Relaxed structures: Ti2VC3

In Ti2VC3, every V atom was replaced by Zr, Hf or Ta. Each began in the structure of Ti2VC3, and the atoms and the lattice relaxed within its symmetry.

Ti2VC3 (Immm), relaxed in r2SCAN (our DFT code):
{"group": "Immm", "cell": {"a": 3.011, "b": 4.263, "c": 9.049}, "sites": [["C", "2d", 0, 0.5, 0], ["C", "4j", 0, 0.5, 0.3374], ["Ti", "4i", 0, 0, 0.3328], ["V", "2a", 0, 0, 0]]}

Ti2VC3 (Immm), relaxed in LDA (VASP):
{"group": "Immm", "cell": {"a": 2.972, "b": 4.207, "c": 8.937}, "sites": [["C", "2d", 0, 0.5, 0], ["C", "4j", 0, 0.5, 0.3372], ["Ti", "4i", 0, 0, 0.3327], ["V", "2a", 0, 0, 0]]}

Ti2VC3 (Immm), relaxed in rMS-RPBEl (VASP):
{"group": "Immm", "cell": {"a": 3.022, "b": 4.277, "c": 9.075}, "sites": [["C", "2d", 0, 0.5, 0], ["C", "4j", 0, 0.5, 0.3374], ["Ti", "4i", 0, 0, 0.3328], ["V", "2a", 0, 0, 0]]}

Ti2VC3 (Immm), relaxed in r2SCAN+SOC (our DFT code):
{"group": "Immm", "cell": {"a": 3.011, "b": 4.263, "c": 9.049}, "sites": [["C", "2d", 0, 0.5, 0], ["C", "4j", 0, 0.5, 0.3374], ["Ti", "4i", 0, 0, 0.3328], ["V", "2a", 0, 0, 0]]}

Ti2VC3 (Immm), relaxed in HSE06 (our DFT code):
{"group": "Immm", "cell": {"a": 2.994, "b": 4.228, "c": 8.992}, "sites": [["C", "2d", 0, 0.5, 0], ["C", "4j", 0, 0.5, 0.3378], ["Ti", "4i", 0, 0, 0.3327], ["V", "2a", 0, 0, 0]]}

Ti2VC3 (Immm), relaxed in HISS (our DFT code):
{"group": "Immm", "cell": {"a": 2.982, "b": 4.216, "c": 8.95}, "sites": [["C", "2d", 0, 0.5, 0], ["C", "4j", 0, 0.5, 0.3382], ["Ti", "4i", 0, 0, 0.3327], ["V", "2a", 0, 0, 0]]}

Ti2ZrC3 (Immm), relaxed in LDA (VASP):
{"group": "Immm", "cell": {"a": 3.115, "b": 4.42, "c": 9.334}, "sites": [["C", "2d", 0, 0.5, 0], ["C", "4j", 0, 0.5, 0.3247], ["Ti", "4i", 0, 0, 0.3329], ["Zr", "2a", 0, 0, 0]]}

Ti2ZrC3 (Immm), relaxed in rMS-RPBEl (VASP):
{"group": "Immm", "cell": {"a": 3.165, "b": 4.495, "c": 9.487}, "sites": [["C", "2d", 0, 0.5, 0], ["C", "4j", 0, 0.5, 0.3253], ["Ti", "4i", 0, 0, 0.333], ["Zr", "2a", 0, 0, 0]]}

Ti2ZrC3 (Immm), relaxed in r2SCAN+SOC (our DFT code):
{"group": "Immm", "cell": {"a": 3.158, "b": 4.484, "c": 9.465}, "sites": [["C", "2d", 0, 0.5, 0], ["C", "4j", 0, 0.5, 0.325], ["Ti", "4i", 0, 0, 0.3327], ["Zr", "2a", 0, 0, 0]]}

Ti2ZrC3 (Immm), relaxed in HSE06 (our DFT code):
{"group": "Immm", "cell": {"a": 3.142, "b": 4.463, "c": 9.415}, "sites": [["C", "2d", 0, 0.5, 0], ["C", "4j", 0, 0.5, 0.3247], ["Ti", "4i", 0, 0, 0.3329], ["Zr", "2a", 0, 0, 0]]}

Ti2ZrC3 (Immm), relaxed in HISS (our DFT code):
{"group": "Immm", "cell": {"a": 3.134, "b": 4.457, "c": 9.391}, "sites": [["C", "2d", 0, 0.5, 0], ["C", "4j", 0, 0.5, 0.3244], ["Ti", "4i", 0, 0, 0.3329], ["Zr", "2a", 0, 0, 0]]}

Ti2HfC3 (Immm), relaxed in r2SCAN (our DFT code):
{"group": "Immm", "cell": {"a": 3.14, "b": 4.453, "c": 9.411}, "sites": [["C", "2d", 0, 0.5, 0], ["C", "4j", 0, 0.5, 0.327], ["Hf", "2a", 0, 0, 0], ["Ti", "4i", 0, 0, 0.3327]]}

Ti2HfC3 (Immm), relaxed in LDA (VASP):
{"group": "Immm", "cell": {"a": 3.098, "b": 4.392, "c": 9.283}, "sites": [["C", "2d", 0, 0.5, 0], ["C", "4j", 0, 0.5, 0.3267], ["Hf", "2a", 0, 0, 0], ["Ti", "4i", 0, 0, 0.3329]]}

Ti2HfC3 (Immm), relaxed in rMS-RPBEl (VASP):
{"group": "Immm", "cell": {"a": 3.146, "b": 4.462, "c": 9.434}, "sites": [["C", "2d", 0, 0.5, 0], ["C", "4j", 0, 0.5, 0.3273], ["Hf", "2a", 0, 0, 0], ["Ti", "4i", 0, 0, 0.3329]]}

Ti2HfC3 (Immm), relaxed in r2SCAN+SOC (our DFT code):
{"group": "Immm", "cell": {"a": 3.139, "b": 4.45, "c": 9.41}, "sites": [["C", "2d", 0, 0.5, 0], ["C", "4j", 0, 0.5, 0.3272], ["Hf", "2a", 0, 0, 0], ["Ti", "4i", 0, 0, 0.3326]]}

Ti2HfC3 (Immm), relaxed in HSE06 (our DFT code):
{"group": "Immm", "cell": {"a": 3.13, "b": 4.441, "c": 9.377}, "sites": [["C", "2d", 0, 0.5, 0], ["C", "4j", 0, 0.5, 0.3261], ["Hf", "2a", 0, 0, 0], ["Ti", "4i", 0, 0, 0.3328]]}

Ti2HfC3 (Immm), relaxed in HISS (our DFT code):
{"group": "Immm", "cell": {"a": 3.121, "b": 4.432, "c": 9.351}, "sites": [["C", "2d", 0, 0.5, 0], ["C", "4j", 0, 0.5, 0.3258], ["Hf", "2a", 0, 0, 0], ["Ti", "4i", 0, 0, 0.3328]]}

Ti2TaC3 (Immm), relaxed in r2SCAN (our DFT code):
{"group": "Immm", "cell": {"a": 3.097, "b": 4.376, "c": 9.28}, "sites": [["C", "2d", 0, 0.5, 0], ["C", "4j", 0, 0.5, 0.3318], ["Ta", "2a", 0, 0, 0], ["Ti", "4i", 0, 0, 0.3322]]}

Ti2TaC3 (Immm), relaxed in LDA (VASP):
{"group": "Immm", "cell": {"a": 3.06, "b": 4.329, "c": 9.168}, "sites": [["C", "2d", 0, 0.5, 0], ["C", "4j", 0, 0.5, 0.3308], ["Ta", "2a", 0, 0, 0], ["Ti", "4i", 0, 0, 0.3324]]}

Ti2TaC3 (Immm), relaxed in rMS-RPBEl (VASP):
{"group": "Immm", "cell": {"a": 3.103, "b": 4.385, "c": 9.299}, "sites": [["C", "2d", 0, 0.5, 0], ["C", "4j", 0, 0.5, 0.3315], ["Ta", "2a", 0, 0, 0], ["Ti", "4i", 0, 0, 0.3324]]}

Ti2TaC3 (Immm), relaxed in r2SCAN+SOC (our DFT code):
{"group": "Immm", "cell": {"a": 3.096, "b": 4.375, "c": 9.279}, "sites": [["C", "2d", 0, 0.5, 0], ["C", "4j", 0, 0.5, 0.3319], ["Ta", "2a", 0, 0, 0], ["Ti", "4i", 0, 0, 0.3322]]}

Ti2TaC3 (Immm), relaxed in HSE06 (our DFT code):
{"group": "Immm", "cell": {"a": 3.081, "b": 4.362, "c": 9.232}, "sites": [["C", "2d", 0, 0.5, 0], ["C", "4j", 0, 0.5, 0.3309], ["Ta", "2a", 0, 0, 0], ["Ti", "4i", 0, 0, 0.3322]]}

Ti2TaC3 (Immm), relaxed in HISS (our DFT code):
{"group": "Immm", "cell": {"a": 3.071, "b": 4.349, "c": 9.201}, "sites": [["C", "2d", 0, 0.5, 0], ["C", "4j", 0, 0.5, 0.3309], ["Ta", "2a", 0, 0, 0], ["Ti", "4i", 0, 0, 0.3322]]}

Ti2ZrC3 (Immm), held on the lattice of Ti2VC3, relaxed in r2SCAN (our DFT code):
{"group": "Immm", "cell": {"a": 3.011, "b": 4.263, "c": 9.049}, "sites": [["C", "2d", 0, 0.5, 0], ["C", "4j", 0, 0.5, 0.324], ["Ti", "4i", 0, 0, 0.3332], ["Zr", "2a", 0, 0, 0]]}

Ti2ZrC3 (Immm), held on the lattice of Ti2VC3, relaxed in PBEsol (our DFT code):
{"group": "Immm", "cell": {"a": 2.988, "b": 4.23, "c": 8.984}, "sites": [["C", "2d", 0, 0.5, 0], ["C", "4j", 0, 0.5, 0.3239], ["Ti", "4i", 0, 0, 0.3334], ["Zr", "2a", 0, 0, 0]]}

Ti2ZrC3 (Immm), held on the lattice of Ti2VC3, relaxed in LDA (VASP):
{"group": "Immm", "cell": {"a": 2.972, "b": 4.207, "c": 8.937}, "sites": [["C", "2d", 0, 0.5, 0], ["C", "4j", 0, 0.5, 0.3238], ["Ti", "4i", 0, 0, 0.3335], ["Zr", "2a", 0, 0, 0]]}

Ti2ZrC3 (Immm), held on the lattice of Ti2VC3, relaxed in rMS-RPBEl (VASP):
{"group": "Immm", "cell": {"a": 3.022, "b": 4.277, "c": 9.075}, "sites": [["C", "2d", 0, 0.5, 0], ["C", "4j", 0, 0.5, 0.3243], ["Ti", "4i", 0, 0, 0.3335], ["Zr", "2a", 0, 0, 0]]}

Ti2ZrC3 (Immm), held on the lattice of Ti2VC3, relaxed in r2SCAN+SOC (our DFT code):
{"group": "Immm", "cell": {"a": 3.011, "b": 4.263, "c": 9.049}, "sites": [["C", "2d", 0, 0.5, 0], ["C", "4j", 0, 0.5, 0.324], ["Ti", "4i", 0, 0, 0.3332], ["Zr", "2a", 0, 0, 0]]}

Ti2ZrC3 (Immm), held on the lattice of Ti2VC3, relaxed in HSE06 (our DFT code):
{"group": "Immm", "cell": {"a": 2.994, "b": 4.229, "c": 8.993}, "sites": [["C", "2d", 0, 0.5, 0], ["C", "4j", 0, 0.5, 0.3239], ["Ti", "4i", 0, 0, 0.3333], ["Zr", "2a", 0, 0, 0]]}

Ti2ZrC3 (Immm), held on the lattice of Ti2VC3, relaxed in HISS (our DFT code):
{"group": "Immm", "cell": {"a": 2.982, "b": 4.216, "c": 8.95}, "sites": [["C", "2d", 0, 0.5, 0], ["C", "4j", 0, 0.5, 0.3237], ["Ti", "4i", 0, 0, 0.3334], ["Zr", "2a", 0, 0, 0]]}
